Relaxed structures: Y6SiS5

In Y6SiS5, one Y atom in 18 (site 1 of 2) was replaced by In or Bi. All runs used one cell of 36 atoms, in which the atoms and the lattice relaxed.

Y6SiS5 (C2/m), relaxed in PBEsol:
{"group": "C2/m", "cell": {"a": 6.75, "b": 11.72, "c": 6.761, "beta": 109.36}, "sites": [["S", "2d", 0, 0.5, 0.5], ["S", "4g", 0, 0.3331, 0], ["S", "4h", 0, 0.1669, 0.5], ["Si", "2a", 0, 0, 0], ["Y", "4i", 0.2494, 0, 0.7516], ["Y", "8j", 0.2489, 0.1657, 0.2494]]}

Y6SiS5 (C2/m), relaxed in r2SCAN+D3(BJ)-ATM:
{"group": "C2/m", "cell": {"a": 6.813, "b": 11.827, "c": 6.825, "beta": 109.34}, "sites": [["S", "2d", 0, 0.5, 0.5], ["S", "4g", 0, 0.3332, 0], ["S", "4h", 0, 0.1678, 0.5], ["Si", "2a", 0, 0, 0], ["Y", "4i", 0.2474, 0, 0.7533], ["Y", "8j", 0.2469, 0.1645, 0.2473]]}

In substituting for Y (site 1 of 2) in Y6SiS5 (C2/m), 1 in 18, relaxed in r2SCAN:
36
Lattice="1.1598 -5.969 6.4849 1.1598 5.969 6.4849 -9.1697 0 6.4674" pbc="T T T"
Si -0.007 0 0.031
Y 0.021 -4.011 4.905
Y -6.915 0 4.892
In -0.035 0 4.873
Y 0.021 4.011 4.905
Si -2.243 0 6.374
Y -4.477 0 7.998
Y -1.176 -1.938 8.053
Y -1.176 1.938 8.053
Y -8.018 -1.902 8.154
Y -8.018 1.902 8.154
S -6.619 0 9.607
S -6.874 -3.956 9.737
S -0.077 -3.863 9.676
S -3.432 -1.981 9.697
S 0.015 0 9.722
S -3.432 1.981 9.697
S -0.077 3.863 9.676
S -6.874 3.956 9.737
Y -2.297 -3.975 11.332
Y -2.297 3.975 11.332
Y -5.7 -1.947 11.358
Y -2.308 0 11.359
Y -5.7 1.947 11.358
S -4.578 -3.979 12.96
S -1.135 -1.985 12.959
Si -4.573 0 12.972
S -1.135 1.985 12.959
S -4.578 3.979 12.96
S -7.963 -2.076 13.058
S -7.963 2.076 13.058
Y -3.44 -1.972 14.563
Y -6.826 0 14.573
Y 0.041 0 14.571
Y -3.44 1.972 14.563
S -2.284 0 16.198

In substituting for Y (site 1 of 2) in Y6SiS5 (C2/m), 1 in 18, relaxed in PBEsol:
36
Lattice="1.1452 -5.8845 6.4027 1.1452 5.8845 6.4027 -9.0353 0 6.3822" pbc="T T T"
Si -0.006 0 0.025
Y -6.793 0 4.808
In -0.018 0 4.832
Si -2.215 0 6.301
S -5.651 -1.959 6.394
S -5.651 1.959 6.394
Y -4.433 0 7.913
Y -7.885 -1.901 8.042
Y -1.148 -1.931 7.97
Y -7.885 1.901 8.042
Y -1.148 1.931 7.97
S -6.577 0 9.515
S -6.771 -3.908 9.606
S -0.046 -3.853 9.564
S -3.381 -1.939 9.573
S 0.015 0 9.594
S -3.381 1.939 9.573
S -6.771 3.908 9.606
S -0.046 3.853 9.564
Y -2.272 -3.899 11.172
Y -5.613 -1.947 11.201
Y 1.155 -1.942 11.225
Y -2.247 0 11.204
Y -5.613 1.947 11.201
Y 1.155 1.942 11.225
Y -2.272 3.899 11.172
S -1.115 -1.962 12.793
Si -4.499 0 12.806
S -1.115 1.962 12.793
S -7.851 -2.031 12.867
S -7.851 2.031 12.867
Y -3.374 -1.961 14.392
Y -6.738 0 14.403
Y 0.02 0 14.385
Y -3.374 1.961 14.392
S -2.242 0 15.992

In substituting for Y (site 1 of 2) in Y6SiS5 (C2/m), 1 in 18, relaxed in r2SCAN+D3(BJ)-ATM:
36
Lattice="1.155 -5.944 6.4588 1.155 5.944 6.4588 -9.1319 0 6.4416" pbc="T T T"
Si -0.008 0 0.03
Y 0.019 -3.991 4.883
Y -6.884 0 4.87
In -0.03 0 4.856
Y 0.019 3.991 4.883
Si -2.231 0 6.348
Y -1.17 -1.933 8.023
Y -4.459 0 7.967
Y -1.17 1.933 8.023
Y -7.983 -1.898 8.122
Y -7.983 1.898 8.122
S -0.072 -3.855 9.64
S -6.598 0 9.571
S -0.072 3.855 9.64
S -6.846 -3.941 9.697
S -3.418 -1.972 9.658
S 0.014 0 9.683
S -3.418 1.972 9.658
S -6.846 3.941 9.697
Y -2.289 -3.955 11.285
Y -5.678 -1.942 11.309
Y -2.297 0 11.31
Y -5.678 1.942 11.309
Y -2.289 3.955 11.285
S -4.559 -3.963 12.908
S -1.131 -1.976 12.908
Si -4.554 0 12.92
S -1.131 1.976 12.908
S -4.559 3.963 12.908
S -7.932 -2.064 13.001
S -7.932 2.064 13.001
Y -3.425 -1.967 14.507
Y -6.801 0 14.517
Y 0.038 0 14.515
Y -3.425 1.967 14.507
S -2.275 0 16.133

Bi substituting for Y (site 1 of 2) in Y6SiS5 (C2/m), 1 in 18, relaxed in r2SCAN:
36
Lattice="1.1611 -6.0054 6.4947 1.1611 6.0054 6.4947 -9.2178 0 6.4841" pbc="T T T"
Y -2.2 0 1.656
Y -3.381 -1.96 4.835
Y -3.381 1.96 4.835
Y 0.072 -4.002 4.884
Y -6.91 0 4.921
Y 0.072 4.002 4.884
Bi -0.667 0 5.188
Si -9.196 0 6.489
Si -2.694 0 6.625
Y -1.156 -1.866 7.911
Y -1.156 1.866 7.911
Y -8.038 -1.923 8.163
Y -4.699 0 8.178
Y -8.038 1.923 8.163
S -0.063 -3.712 9.517
S -0.063 3.712 9.517
S -6.862 -3.999 9.745
S -3.427 -2.022 9.738
S 0.045 0 9.707
S -3.427 2.022 9.738
S -6.862 3.999 9.745
S -6.881 0 9.818
Y -5.707 -1.973 11.402
Y -2.31 0 11.351
Y -5.707 1.973 11.402
S -4.592 -3.984 12.984
S -1.107 -1.985 12.955
Si -4.544 0 12.986
S -1.107 1.985 12.955
S -4.592 3.984 12.984
S -7.867 -2.143 13.072
S -7.867 2.143 13.072
Y -3.43 -1.982 14.584
Y -6.832 0 14.557
Y -3.43 1.982 14.584
S -2.27 0 16.206

Bi substituting for Y (site 1 of 2) in Y6SiS5 (C2/m), 1 in 18, relaxed in PBEsol:
36
Lattice="1.1414 -5.9121 6.4085 1.1414 5.9121 6.4085 -9.0751 0 6.4005" pbc="T T T"
Y -2.211 0 1.601
Y 0.054 -3.94 4.804
Y -3.361 -1.958 4.768
Y -6.776 0 4.835
Y -3.361 1.958 4.768
Y 0.054 3.94 4.804
Bi -0.585 0 5.129
Si -9.048 0 6.397
Si -2.628 0 6.532
Y -1.142 -1.871 7.863
Y -1.142 1.871 7.863
Y -4.509 -3.944 7.992
Y -7.894 -1.913 8.048
Y -7.894 1.913 8.048
Y -4.509 3.944 7.992
Y -4.647 0 8.083
S -0.034 -3.732 9.429
S -0.034 3.732 9.429
S -6.76 -3.946 9.609
S -3.374 -1.977 9.603
S 0.039 0 9.58
S -3.374 1.977 9.603
S -6.76 3.946 9.609
S -6.815 0 9.71
Y -5.623 -1.963 11.23
Y -2.252 0 11.192
Y -5.623 1.963 11.23
S -4.518 -3.926 12.813
S -1.094 -1.962 12.784
Si -4.477 0 12.812
S -1.094 1.962 12.784
S -4.518 3.926 12.813
S -7.776 -2.083 12.875
S -7.776 2.083 12.875
Y -6.745 0 14.384
S -2.235 0 15.991

Bi substituting for Y (site 1 of 2) in Y6SiS5 (C2/m), 1 in 18, relaxed in r2SCAN+D3(BJ)-ATM:
36
Lattice="1.1568 -5.9799 6.4669 1.1568 5.9799 6.4669 -9.1792 0 6.4555" pbc="T T T"
Y -2.193 0 1.651
Y -3.371 -1.957 4.814
Y -3.371 1.957 4.814
Y 0.071 -3.983 4.862
Y -6.876 0 4.895
Y 0.071 3.983 4.862
Bi -0.659 0 5.162
Si -9.156 0 6.46
Si -2.682 0 6.594
Y -1.153 -1.86 7.882
Y -1.153 1.86 7.882
Y -8 -1.918 8.127
Y -4.682 0 8.145
Y -8 1.918 8.127
S -0.058 -3.701 9.48
S -0.058 3.701 9.48
S -6.833 -3.983 9.702
S -3.411 -2.012 9.694
S 0.046 0 9.666
S -3.411 2.012 9.694
S -6.833 3.983 9.702
S -6.861 0 9.781
Y -5.683 -1.967 11.348
Y -2.296 0 11.298
Y -5.683 1.967 11.348
S -4.571 -3.967 12.927
S -1.101 -1.975 12.901
Si -4.523 0 12.929
S -1.101 1.975 12.901
S -4.571 3.967 12.927
S -7.837 -2.129 13.011
S -7.837 2.129 13.011
Y -3.413 -1.977 14.523
Y -6.805 0 14.497
Y -3.413 1.977 14.523
S -2.258 0 16.135
